Monoclinic RbCrS2 from first principles

RbCrS2 was modelled from RbFeSe2 (C2/c) by replacing Fe by Cr, then replacing Se by S.

How was it computed?
VASP relaxed the cell in r2SCAN, with PBE PAW potentials (S, Cr, Rb_sv), a 450 eV cutoff, Gaussian smearing of 0.02 eV. A copy was also relaxed with the hybrid HSE06 (VASP), PBEsol (VASP) and the machine-learned potential PET-OMat-S.

Computing times, on virtual CPUs of a shared Intel Xeon server
Method | k-points | One run
r2SCAN (VASP) | 5×4×2 | not given
PBEsol (VASP) | 5×4×2 | not given
HSE06 (VASP) | 2×2×1 | not given
r2SCANh (VASP) | 3×2×1 | not given
PET-OMat-S | n/a | under 1 s on 1 CPU
PBEsol+DMFT (w2dynamics) | 6×6×6 | 9.8 min on 8 CPUs
One run is the wall time to compute the 16-atom cell from scratch, at fixed geometry with those k-points, plus any analysis of its bands, orbitals and charges, which differs between methods. Semilocal runs correct the energies, forces and stresses of HSE06 (VASP) for a coarse k-mesh, and a single run's time leaves them out. DMFT's k-points and times are for primitive cells, which can have fewer atoms, and one run covers its bands and all the iterations of its loop.

The formation energy's elemental references include the S8 molecule. The HSE06 k-mesh is coarse, which can put its gap about 0.1 eV off. Bulk RbCrS2 was computed with one antiparallel order, which can lower its symmetry. At its relaxed geometry under PBEsol, the parallel order ends about 35 meV per magnetic atom higher, and no other order was tried. That test may not hold for r2SCAN, which finds much larger moments.

What does the calculation predict?
Property | r2SCAN | HSE06 | PBEsol | PET-OMat-S
Band gap (eV) | 0.73 | 2.17 | 0.00 | n/a
Formation energy (eV/atom) | −1.106 | −1.020 | −0.910 | −0.931
Volume per atom (Å³) | 27.95 | 29.77 | 25.53 | 27.42
Bulk modulus (GPa) | n/a | n/a | n/a | 21
Harmonic-mean hole mass (m_e) | 2.43 | n/a | n/a | n/a

In r2SCAN the gap is indirect; the valence edge is mainly Cr d and S p; the conduction edge is mainly Cr d. Dynamical mean-field theory (PBEsol+DMFT in w2dynamics; U = 4.5 eV and J = 0.7 eV on Cr d; a static U of 3 eV on S p) describes the paramagnet at 600 K. Such results depend on U and J, and some true Mott insulators stay metals. The paramagnet is a bad metal, in which d electrons of Cr scatter too strongly to form quasiparticles, so it has no mass enhancement. It has unscreened d moments of up to 2.3 μB.

What is known of its stability?
At 0 K, PET-OMat-S finds no imaginary vibration in a supercell of 64 atoms.

Where are the atoms?
{"space_group": "C2/c (No. 15)", "abc_angstrom": [7.217, 11.687, 5.768], "angles": [90, 113.22, 90], "sites": [["Cr", "4e", 0, 0.4908, 0.25], ["S", "8f", 0.3144, 0.1012, 0.3927], ["Rb", "4e", 0, 0.1455, 0.75]]}